Relaxed structures: MnFe3Al2

In MnFe3Al2, a fraction x of the Mn atoms was replaced by Hf. Every composition used one cell of 12 atoms with 2 of these sites, and the atoms and the lattice relaxed.

MnFe3Al2 (Cmmm), spin-polarized, relaxed in PBEsol:
{"group": "Cmmm", "cell": {"a": 3.991, "b": 11.913, "c": 2.789}, "sites": [["Al", "4i", 0, 0.3335, 0], ["Fe", "2c", 0, 0.5, 0.5], ["Fe", "4j", 0, 0.1608, 0.5], ["Mn", "2a", 0, 0, 0]]}

HfMnFe6Al4 (C2/m), spin-polarized, relaxed in r2SCAN (doubtful):
{"group": "C2/m", "cell": {"a": 8.663, "b": 5.63, "c": 7.0, "beta": 111.44}, "sites": [["Al", "4i", 0.1496, 0, 0.6817], ["Al", "4i", 0.1547, 0.5, 0.6911], ["Fe", "4e", 0.25, 0.25, 0], ["Fe", "8j", 0.1111, 0.2705, 0.3617], ["Hf", "2a", 0, 0, 0], ["Mn", "2b", 0, 0.5, 0]]}

HfFe3Al2 (Cmmm), spin-polarized, relaxed in PBEsol:
{"group": "Cmmm", "cell": {"a": 4.128, "b": 12.347, "c": 2.993}, "sites": [["Al", "4i", 0, 0.3344, 0], ["Fe", "2c", 0, 0.5, 0.5], ["Fe", "4j", 0, 0.1761, 0.5], ["Hf", "2a", 0, 0, 0]]}
